Relaxed structures: InTeI

In InTeI, a fraction x of the In atoms was replaced by Ga. Every composition used one cell of 12 atoms with 4 of these sites, and the atoms and the lattice relaxed.

InTeI (P-1), relaxed in rVV10 (our DFT code):
{"group": "P-1", "cell": {"a": 4.481, "b": 7.467, "c": 8.11, "alpha": 114.08, "beta": 105.93, "gamma": 90.11}, "sites": [["I", "2i", 0.1153, 0.8789, 0.2312], ["In", "2i", 0.1799, 0.2855, 0.3596], ["Te", "2i", 0.38, 0.5509, 0.762]]}

InTeI (P-1), relaxed in optPBE-vdW (VASP):
{"group": "P-1", "cell": {"a": 4.482, "b": 7.646, "c": 8.399, "alpha": 115.13, "beta": 105.4, "gamma": 90.08}, "sites": [["I", "2i", 0.1136, 0.8921, 0.2282], ["In", "2i", 0.1782, 0.2902, 0.3565], ["Te", "2i", 0.3749, 0.5427, 0.7509]]}

InTeI (P-1), relaxed in r2SCAN+D3(BJ) (our DFT code):
{"group": "P-1", "cell": {"a": 4.399, "b": 7.546, "c": 8.206, "alpha": 114.9, "beta": 105.48, "gamma": 90.06}, "sites": [["I", "2i", 0.1142, 0.8964, 0.2287], ["In", "2i", 0.1776, 0.2916, 0.3553], ["Te", "2i", 0.3752, 0.5411, 0.7515]]}

InTeI (P-1), relaxed in HSE06+D3(BJ) (our DFT code):
{"group": "P-1", "cell": {"a": 4.33, "b": 7.329, "c": 7.897, "alpha": 113.88, "beta": 105.68, "gamma": 90.09}, "sites": [["I", "2i", 0.1171, 0.8855, 0.2307], ["In", "2i", 0.1797, 0.2868, 0.3582], ["Te", "2i", 0.3777, 0.5452, 0.7594]]}

InTeI (P-1), relaxed in LDA (CP2K):
{"group": "P-1", "cell": {"a": 4.357, "b": 7.302, "c": 7.975, "alpha": 114.54, "beta": 105.73, "gamma": 90.11}, "sites": [["I", "2i", 0.1136, 0.8776, 0.2276], ["In", "2i", 0.1794, 0.2864, 0.3585], ["Te", "2i", 0.3785, 0.5477, 0.7592]]}

In3GaTe4I4 (P1), relaxed in optPBE-vdW (VASP):
12
Lattice="-4.7767 -2.1878 -6.5613 -8.2533 2.2162 0.2337 3.4638 4.4178 -6.8116" pbc="T T T"
I -8.692 4.434 -11.104
I -5.485 2.218 -8.774
Te -2.036 4.494 -7.991
Te -10.268 2.151 -7.739
In 0.756 4.43 -7.18
In -7.486 2.231 -6.902
In -2.106 2.222 -6.176
Ga -10.241 0.019 -6.024
Te 0.684 2.239 -5.308
Te -7.674 0.018 -5.065
I -4.124 2.202 -4.315
I -0.724 0.018 -2.256

In3GaTe4I4 (P1), relaxed in r2SCAN+D3(BJ) (our DFT code):
12
Lattice="-4.6589 -2.1495 -6.417 -8.1189 2.1741 0.281 3.4482 4.3323 -6.7107" pbc="T T T"
I -8.468 4.345 -10.886
I -5.359 2.172 -8.555
Te -1.954 4.409 -7.849
Te -10.045 2.106 -7.55
In 0.789 4.344 -7.041
In -7.314 2.185 -6.706
In -2.035 2.177 -6.073
Ga -10.034 0.015 -5.871
Te 0.7 2.198 -5.2
Te -7.521 0.009 -4.911
I -4.015 2.163 -4.242
I -0.722 0.017 -2.196

In3GaTe4I4 (P1), relaxed in HSE06+D3(BJ) (our DFT code):
12
Lattice="-4.5182 -2.1361 -6.1325 -7.9532 2.1326 0.3365 3.4348 4.2612 -6.4641" pbc="T T T"
I -8.245 4.26 -10.302
I -5.161 2.108 -8.252
Te -1.892 4.329 -7.549
Te -9.826 2.066 -7.202
In 0.839 4.268 -6.802
In -7.107 2.126 -6.421
In -1.942 2.135 -5.771
Ga -9.802 -0.007 -5.53
Te 0.78 2.147 -4.968
Te -7.289 -0.021 -4.625
I -3.918 2.126 -3.965
I -0.657 0.008 -2.174

InGaTe2I2 (P1), relaxed in rVV10 (our DFT code):
12
Lattice="-4.6188 -2.1616 -6.3155 -8.0338 2.1693 0.2716 3.414 4.3439 -6.596" pbc="T T T"
I -8.494 4.349 -10.552
I -5.263 2.177 -8.571
Te -2.014 4.342 -7.677
Te -10.047 2.174 -7.401
In 0.794 4.345 -6.947
In -7.239 2.177 -6.671
Ga -1.947 2.175 -5.974
Ga -9.98 0.007 -5.698
Te 0.655 2.179 -5.071
Te -7.378 0.011 -4.795
I -3.875 2.173 -4.232
I -8.677 2.171 -1.979

InGaTe2I2 (P1), relaxed in optPBE-vdW (VASP):
12
Lattice="-4.7664 -2.1638 -6.607 -8.1646 2.169 0.1928 3.3983 4.3451 -6.808" pbc="T T T"
I -8.719 4.349 -11.137
I -5.472 2.175 -8.862
Te -2.067 4.343 -7.954
Te -10.232 2.173 -7.757
In 0.724 4.345 -7.167
In -7.44 2.175 -6.97
Ga -2.038 2.175 -6.255
Ga -10.203 0.006 -6.058
Te 0.537 2.177 -5.297
Te -7.628 0.007 -5.1
I -3.953 2.174 -4.526
I -0.706 0 -2.251

InGaTe2I2 (P1), relaxed in r2SCAN+D3(BJ) (our DFT code):
12
Lattice="-4.6448 -2.123 -6.4634 -8.0299 2.1271 0.2432 3.3848 4.2583 -6.7123" pbc="T T T"
I -8.49 4.262 -10.925
I -5.35 2.131 -8.653
Te -1.977 4.257 -7.813
Te -10.007 2.13 -7.567
In 0.765 4.259 -7.025
In -7.264 2.132 -6.779
Ga -1.961 2.131 -6.151
Ga -9.991 0.004 -5.905
Te 0.558 2.133 -5.19
Te -7.472 0.006 -4.943
I -3.845 2.131 -4.459
I -0.705 0 -2.187

InGa3Te4I4 (P1), relaxed in optPBE-vdW (VASP):
12
Lattice="-4.7691 -2.1239 -6.6385 -8.084 2.15 0.1227 3.3045 4.2915 -6.7788" pbc="T T T"
I -8.685 4.307 -11.231
I -5.574 2.16 -8.737
Te -1.99 4.344 -8.067
Te -10.054 2.108 -7.925
Ga 0.599 4.295 -7.171
Ga -7.476 2.171 -7.005
Ga -10.112 0.018 -6.2
In -2.155 2.159 -6.205
Te 0.646 2.175 -5.439
Te -7.536 0.017 -5.315
I -4.138 2.138 -4.334
I -0.819 0.014 -2.139

InGa3Te4I4 (P1), relaxed in r2SCAN+D3(BJ) (our DFT code):
12
Lattice="-4.6518 -2.0834 -6.4815 -7.957 2.1081 0.1725 3.2949 4.2064 -6.6697" pbc="T T T"
I -8.456 4.22 -10.986
I -5.446 2.116 -8.502
Te -1.906 4.258 -7.916
Te -9.841 2.067 -7.723
Ga 0.631 4.209 -7.024
Ga -7.315 2.129 -6.806
In -2.085 2.116 -6.086
Ga -9.912 0.016 -6.036
Te 0.668 2.133 -5.325
Te -7.386 0.014 -5.154
I -4.023 2.095 -4.244
I -0.813 0.013 -2.07

InGa3Te4I4 (P1), relaxed in HSE06+D3(BJ) (our DFT code):
12
Lattice="-4.499 -2.0738 -6.1813 -7.7921 2.0693 0.2443 3.2958 4.1449 -6.4258" pbc="T T T"
I -8.213 4.145 -10.394
I -5.228 2.055 -8.174
Te -1.827 4.188 -7.62
Te -9.603 2.031 -7.363
Ga 0.702 4.142 -6.763
Ga -7.087 2.074 -6.479
In -1.98 2.08 -5.791
Ga -9.673 -0.005 -5.681
Te 0.75 2.089 -5.067
Te -7.155 -0.017 -4.827
I -3.916 2.06 -3.979
I -0.742 0.002 -2.04

GaTeI (P-1), relaxed in rVV10 (our DFT code):
{"group": "P-1", "cell": {"a": 4.225, "b": 7.245, "c": 8.135, "alpha": 116.31, "beta": 104.94, "gamma": 90.11}, "sites": [["Ga", "2i", 0.1802, 0.295, 0.3601], ["I", "2i", 0.1144, 0.897, 0.2294], ["Te", "2i", 0.3727, 0.545, 0.7473]]}

GaTeI (P-1), relaxed in optPBE-vdW (VASP):
{"group": "P-1", "cell": {"a": 4.227, "b": 7.425, "c": 8.265, "alpha": 114.97, "beta": 104.8, "gamma": 90.09}, "sites": [["Ga", "2i", 0.1801, 0.0623, 0.36], ["I", "2i", 0.1145, 0.321, 0.2281], ["Te", "2i", 0.369, 0.1946, 0.7369]]}

GaTeI (P-1), relaxed in r2SCAN+D3(BJ) (our DFT code):
{"group": "P-1", "cell": {"a": 4.144, "b": 7.315, "c": 8.136, "alpha": 115.66, "beta": 104.75, "gamma": 90.07}, "sites": [["Ga", "2i", 0.1797, 0.0602, 0.3594], ["I", "2i", 0.1149, 0.3176, 0.2293], ["Te", "2i", 0.3693, 0.1967, 0.7375]]}

GaTeI (P-1), relaxed in HSE06+D3(BJ) (our DFT code):
{"group": "P-1", "cell": {"a": 4.091, "b": 7.119, "c": 7.903, "alpha": 116.17, "beta": 104.78, "gamma": 90.06}, "sites": [["Ga", "2i", 0.1801, 0.2963, 0.3586], ["I", "2i", 0.1171, 0.9035, 0.2295], ["Te", "2i", 0.371, 0.5405, 0.7459]]}

GaTeI (P-1), relaxed in LDA (CP2K):
{"group": "P-1", "cell": {"a": 4.108, "b": 7.086, "c": 7.938, "alpha": 64.1, "beta": 75.01, "gamma": 89.88}, "sites": [["Ga", "2i", 0.1803, 0.0659, 0.6396], ["I", "2i", 0.1127, 0.3325, 0.7737], ["Te", "2i", 0.3716, 0.2002, 0.2547]]}
